Relaxed structures: Sn3S2Se3Te

Sheets with different numbers of layers were taken from layered Sn3S2Se3Te, stacked as in the bulk. Each sheet stands free in vacuum, and its atoms and in-plane lattice relaxed.

A sheet of Sn3S2Se3Te (Cm), 1 layer, relaxed in PBE+D3(BJ) (VASP):
9
Lattice="10.0929 0.0129 0 -0.72 3.7308 0 0 0 16.5288" pbc="T T F"
Te 8.642 1.668 6.491
S 2.258 0.436 6.925
S 4.997 2.899 6.98
Sn 0.776 2.085 8.338
Sn 4.315 0.833 8.426
Sn 7.154 3.315 8.403
Se 0.002 0 9.929
Se 6.489 1.252 10.024
Se 2.858 2.486 10.026

A sheet of Sn3S2Se3Te (Cm), 2 layers, relaxed in PBE+D3(BJ) (VASP):
18
Lattice="10.0942 0.0014 0 -0.7243 3.7534 0 0 0 22.6114" pbc="T T F"
Te 8.631 1.666 6.466
S 2.248 0.434 6.955
S 4.94 2.9 7.014
Sn 0.74 2.089 8.348
Sn 7.153 3.327 8.345
Sn 4.289 0.828 8.473
Se 9.341 3.749 9.928
Se 6.528 1.26 9.999
Se 2.801 2.487 10.057
Te 5.01 2.913 12.612
S 2.104 0.406 13.044
S 8.724 1.684 12.99
Sn 7.25 3.346 14.422
Sn 4.253 0.821 14.504
Sn 0.691 2.08 14.47
Se 6.482 1.251 16.019
Se 2.846 2.496 16.102
Se 9.34 3.749 16.079
